Relaxed structures: WMo2O6

Films of WMo2O6 with (001) faces were cut to different thicknesses. Each has the bulk's composition, and bare surfaces. The in-plane lattice was held at the bulk's, and all atoms relaxed.

WMo2O6 (P42/mnm), relaxed in PBEsol:
{"group": "P4_2/mnm", "cell": {"a": 4.918, "c": 8.08}, "sites": [["Mo", "4e", 0, 0, 0.3356], ["O", "4f", 0.2218, 0.7782, 0.5], ["O", "8j", 0.2165, 0.7835, 0.1652], ["W", "2a", 0, 0, 0]]}

WMo2O6 (P42/mnm), relaxed in r2SCAN+rVV10:
{"group": "P4_2/mnm", "cell": {"a": 4.922, "c": 8.094}, "sites": [["Mo", "4e", 0, 0, 0.3361], ["O", "4f", 0.2235, 0.7765, 0.5], ["O", "8j", 0.2165, 0.7835, 0.165], ["W", "2a", 0, 0, 0]]}

The (001) surface of WMo2O6 (P42/mnm), 4.0 Å film, relaxed in r2SCAN:
9
Lattice="4.9305 0 0 0 4.9305 0 0 0 15.6666" pbc="T T F"
O 3.856 1.074 6.56
O 1.074 3.856 6.56
Mo 2.465 2.465 6.657
W 0 0 7.833
O 1.378 1.378 7.833
O 3.552 3.552 7.833
Mo 2.465 2.465 9.009
O 3.856 1.074 9.106
O 1.074 3.856 9.106

The (001) surface of WMo2O6 (P42/mnm), 4.0 Å film, relaxed in PBEsol:
9
Lattice="4.9178 0 0 0 4.9178 0 0 0 15.6666" pbc="T T F"
O 3.837 1.081 6.569
Mo 2.459 2.459 6.649
O 1.081 3.837 6.569
W 0 0 7.833
O 1.379 1.379 7.833
O 3.539 3.539 7.833
Mo 2.459 2.459 9.017
O 3.837 1.081 9.097
O 1.081 3.837 9.097

The (001) surface of WMo2O6 (P42/mnm), 4.0 Å film, relaxed in r2SCAN+rVV10:
9
Lattice="4.9222 0 0 0 4.9222 0 0 0 15.6666" pbc="T T F"
O 3.851 1.072 6.56
O 1.072 3.851 6.56
Mo 2.461 2.461 6.657
W 0 0 7.833
O 1.376 1.376 7.833
O 3.546 3.546 7.833
Mo 2.461 2.461 9.01
O 3.851 1.072 9.106
O 1.072 3.851 9.106

The (001) surface of WMo2O6 (P42/mnm), 8.1 Å film, relaxed in r2SCAN:
18
Lattice="4.9305 0 0 0 4.9305 0 0 0 19.7075" pbc="T T F"
O 3.861 1.07 6.425
O 1.07 3.861 6.425
Mo 2.465 2.465 6.693
W 0 0 7.53
O 1.358 1.358 7.79
O 3.573 3.573 7.79
O 3.978 0.953 9.097
Mo 2.465 2.465 9.085
O 0.953 3.978 9.097
Mo 0 0 10.623
O 1.512 1.512 10.611
O 3.418 3.418 10.611
O 3.823 1.108 11.917
O 1.108 3.823 11.917
W 2.465 2.465 12.177
Mo 0 0 13.015
O 1.395 1.395 13.283
O 3.535 3.535 13.283

The (001) surface of WMo2O6 (P42/mnm), 8.1 Å film, relaxed in PBEsol:
18
Lattice="4.9178 0 0 0 4.9178 0 0 0 19.7075" pbc="T T F"
O 3.837 1.081 6.445
O 1.081 3.837 6.445
Mo 2.459 2.459 6.699
W 0 0 7.549
O 1.359 1.359 7.808
O 3.559 3.559 7.808
O 3.953 0.965 9.097
Mo 2.459 2.459 9.103
O 0.965 3.953 9.097
Mo 0 0 10.605
O 1.494 1.494 10.61
O 3.423 3.423 10.61
O 3.818 1.1 11.9
O 1.1 3.818 11.9
W 2.459 2.459 12.159
Mo 0 0 13.009
O 1.378 1.378 13.262
O 3.54 3.54 13.262

The (001) surface of WMo2O6 (P42/mnm), 8.1 Å film, relaxed in r2SCAN+rVV10:
18
Lattice="4.9222 0 0 0 4.9222 0 0 0 19.7075" pbc="T T F"
O 3.853 1.069 6.428
O 1.069 3.853 6.428
Mo 2.461 2.461 6.695
W 0 0 7.534
O 1.355 1.355 7.797
O 3.567 3.567 7.797
O 3.968 0.954 9.098
Mo 2.461 2.461 9.086
O 0.954 3.968 9.098
Mo 0 0 10.621
O 1.507 1.507 10.609
O 3.415 3.415 10.609
O 3.816 1.106 11.911
O 1.106 3.816 11.911
W 2.461 2.461 12.173
Mo 0 0 13.012
O 1.392 1.392 13.28
O 3.53 3.53 13.28

The (001) surface of WMo2O6 (P42/mnm), 12.1 Å film, relaxed in r2SCAN:
27
Lattice="4.9305 0 0 0 4.9305 0 0 0 23.7483" pbc="T T F"
O 3.86 1.071 6.408
O 1.071 3.86 6.408
Mo 2.465 2.465 6.639
W 0 0 7.529
O 1.359 1.359 7.721
O 3.572 3.572 7.721
O 3.964 0.966 9.064
Mo 2.465 2.465 9.053
O 0.966 3.964 9.064
O 1.436 1.436 10.516
O 3.494 3.494 10.516
Mo 0 0 10.63
O 3.82 1.111 11.874
W 2.465 2.465 11.874
O 1.111 3.82 11.874
Mo 0 0 13.118
O 1.436 1.436 13.232
O 3.494 3.494 13.232
O 3.964 0.966 14.684
Mo 2.465 2.465 14.695
O 0.966 3.964 14.684
O 1.359 1.359 16.027
O 3.572 3.572 16.027
W 0 0 16.219
Mo 2.465 2.465 17.109
O 3.86 1.071 17.34
O 1.071 3.86 17.34

The (001) surface of WMo2O6 (P42/mnm), 12.1 Å film, relaxed in PBEsol:
27
Lattice="4.9178 0 0 0 4.9178 0 0 0 23.7483" pbc="T T F"
O 3.836 1.082 6.449
O 1.082 3.836 6.449
Mo 2.459 2.459 6.662
W 0 0 7.565
O 1.361 1.361 7.761
O 3.557 3.557 7.761
O 3.939 0.979 9.084
Mo 2.459 2.459 9.097
O 0.979 3.939 9.084
O 1.42 1.42 10.529
O 3.498 3.498 10.529
Mo 0 0 10.624
O 3.817 1.101 11.874
W 2.459 2.459 11.874
O 1.101 3.817 11.874
Mo 0 0 13.125
O 1.42 1.42 13.22
O 3.498 3.498 13.22
O 3.939 0.979 14.664
Mo 2.459 2.459 14.652
O 0.979 3.939 14.664
O 1.361 1.361 15.988
O 3.557 3.557 15.988
W 0 0 16.183
Mo 2.459 2.459 17.086
O 3.836 1.082 17.3
O 1.082 3.836 17.3

The (001) surface of WMo2O6 (P42/mnm), 12.1 Å film, relaxed in r2SCAN+rVV10:
27
Lattice="4.9222 0 0 0 4.9222 0 0 0 23.7483" pbc="T T F"
O 3.852 1.07 6.418
O 1.07 3.852 6.418
Mo 2.461 2.461 6.649
W 0 0 7.54
O 1.356 1.356 7.736
O 3.566 3.566 7.736
O 3.955 0.967 9.072
Mo 2.461 2.461 9.066
O 0.967 3.955 9.072
O 1.43 1.43 10.518
O 3.492 3.492 10.518
Mo 0 0 10.631
O 3.813 1.109 11.874
W 2.461 2.461 11.874
O 1.109 3.813 11.874
Mo 0 0 13.117
O 1.43 1.43 13.23
O 3.492 3.492 13.23
O 3.955 0.967 14.676
Mo 2.461 2.461 14.683
O 0.967 3.955 14.676
O 1.356 1.356 16.013
O 3.566 3.566 16.013
W 0 0 16.208
Mo 2.461 2.461 17.099
O 3.852 1.07 17.33
O 1.07 3.852 17.33

The (001) surface of WMo2O6 (P42/mnm), 16.2 Å film, relaxed in r2SCAN:
36
Lattice="4.9305 0 0 0 4.9305 0 0 0 27.7891" pbc="T T F"
O 3.821 1.11 6.465
O 1.11 3.821 6.465
Mo 2.465 2.465 6.638
O 1.362 1.362 7.738
O 3.569 3.569 7.738
W 0 0 7.765
Mo 2.465 2.465 9.033
O 3.843 1.088 9.071
O 1.088 3.843 9.071
Mo 0 0 10.325
O 1.444 1.444 10.459
O 3.486 3.486 10.459
O 3.876 1.055 11.847
O 1.055 3.876 11.847
W 2.465 2.465 11.972
O 1.373 1.373 13.194
O 3.558 3.558 13.194
Mo 0 0 13.321
Mo 2.465 2.465 14.468
O 3.838 1.092 14.596
O 1.092 3.838 14.596
W 0 0 15.817
O 1.41 1.41 15.942
O 3.52 3.52 15.942
O 3.909 1.021 17.33
O 1.021 3.909 17.33
Mo 2.465 2.465 17.464
O 1.377 1.377 18.718
O 3.553 3.553 18.718
Mo 0 0 18.756
W 2.465 2.465 20.024
O 3.827 1.103 20.051
O 1.103 3.827 20.051
Mo 0 0 21.151
O 1.355 1.355 21.324
O 3.575 3.575 21.324

The (001) surface of WMo2O6 (P42/mnm), 16.2 Å film, relaxed in PBEsol:
36
Lattice="4.9178 0 0 0 4.9178 0 0 0 27.7891" pbc="T T F"
O 3.813 1.105 6.511
O 1.105 3.813 6.511
Mo 2.459 2.459 6.666
W 0 0 7.778
O 1.365 1.365 7.781
O 3.553 3.553 7.781
O 3.836 1.082 9.108
Mo 2.459 2.459 9.075
O 1.082 3.836 9.108
Mo 0 0 10.367
O 1.429 1.429 10.489
O 3.489 3.489 10.489
O 3.864 1.054 11.856
O 1.054 3.864 11.856
W 2.459 2.459 11.967
O 1.372 1.372 13.202
O 3.546 3.546 13.202
Mo 0 0 13.307
Mo 2.459 2.459 14.482
O 3.831 1.087 14.587
O 1.087 3.831 14.587
W 0 0 15.823
O 1.405 1.405 15.933
O 3.512 3.512 15.933
O 3.888 1.03 17.301
O 1.03 3.888 17.301
Mo 2.459 2.459 17.422
Mo 0 0 18.714
O 1.377 1.377 18.681
O 3.541 3.541 18.681
O 3.824 1.094 20.009
W 2.459 2.459 20.011
O 1.094 3.824 20.009
Mo 0 0 21.123
O 1.354 1.354 21.278
O 3.564 3.564 21.278

The (001) surface of WMo2O6 (P42/mnm), 16.2 Å film, relaxed in r2SCAN+rVV10:
36
Lattice="4.9222 0 0 0 4.9222 0 0 0 27.7891" pbc="T T F"
O 3.816 1.106 6.48
O 1.106 3.816 6.48
Mo 2.461 2.461 6.649
W 0 0 7.776
O 1.36 1.36 7.753
O 3.562 3.562 7.753
Mo 2.461 2.461 9.044
O 3.836 1.086 9.083
O 1.086 3.836 9.083
Mo 0 0 10.336
O 1.44 1.44 10.469
O 3.483 3.483 10.469
O 3.868 1.054 11.851
O 1.054 3.868 11.851
W 2.461 2.461 11.974
O 1.37 1.37 13.195
O 3.552 3.552 13.195
Mo 0 0 13.321
Mo 2.461 2.461 14.469
O 3.831 1.091 14.594
O 1.091 3.831 14.594
W 0 0 15.815
O 1.407 1.407 15.938
O 3.515 3.515 15.938
O 3.901 1.022 17.321
O 1.022 3.901 17.321
Mo 2.461 2.461 17.453
Mo 0 0 18.745
O 1.375 1.375 18.706
O 3.547 3.547 18.706
O 3.821 1.101 20.036
W 2.461 2.461 20.013
O 1.101 3.821 20.036
Mo 0 0 21.14
O 1.355 1.355 21.31
O 3.567 3.567 21.31
